Computed properties of Mn2MgF6 (P-3m1)

This crystal was derived from Ca2MgF6 (P-3m1; itself made from CaF2 by substitution) by replacing Ca by Pb, then replacing Pb by Mn.

PBE: plane-wave DFT (Quantum ESPRESSO), gave the structure
SevenNet-0: machine-learned potential, relaxed for itself
PBEsol: plane-wave DFT (GPAW), at the PBE geometry

Computing times, on virtual CPUs of a shared server
Method | k-points | One run
PBE (Quantum ESPRESSO) | 8×8×3 | 1.9 min on 2 CPUs
PBEsol (GPAW) | 8×8×3 | not given
SevenNet-0 | n/a | under 1 s on 1 CPU
One run is the wall time to compute the 9-atom cell from scratch, at fixed geometry with those k-points, plus any analysis of its bands, orbitals and charges, which differs between methods.

A machine-learned potential finds that this structure, once disturbed, distorts and gains at least 74 meV per atom. The formation energy's elemental references include antiferromagnetic fcc Mn. Bulk Mn2MgF6 was computed with parallel spins. At its relaxed geometry under PBE, one antiparallel start ends about 15 meV per magnetic atom lower, so the moment, gap and stability given are not the ground state's.

{"space_group": "P-3m1 (No. 164)", "abc_angstrom": [3.66, 3.66, 8.882], "angles": [90, 90, 120], "sites": [["F", "2d", 0.6667, 0.3333, 0.4246], ["F", "2c", 0, 0, 0.2624], ["F", "2d", 0.3333, 0.6667, 0.0869], ["Mg", "1b", 0, 0, 0.5], ["Mn", "2d", 0.6667, 0.3333, 0.1735]]}

Property | Method and value
Band gap (eV) | PBE gives 2.31, PBEsol gives 1.96
Formation energy (eV/atom) | PBE gives −2.655
Spin moment per atom (μB) | PBE gives 1.11, PBEsol gives 1.11
Volume per atom (Å³) | PBE gives 11.45, SevenNet-0 gives 11.46

In PBE the valence edge is mainly Mn d and F p; the conduction edge is mainly Mn s and F s.

At 0 K, SevenNet-0 finds it unstable, with imaginary vibration in a supercell of 36 atoms (down to 112i cm⁻¹).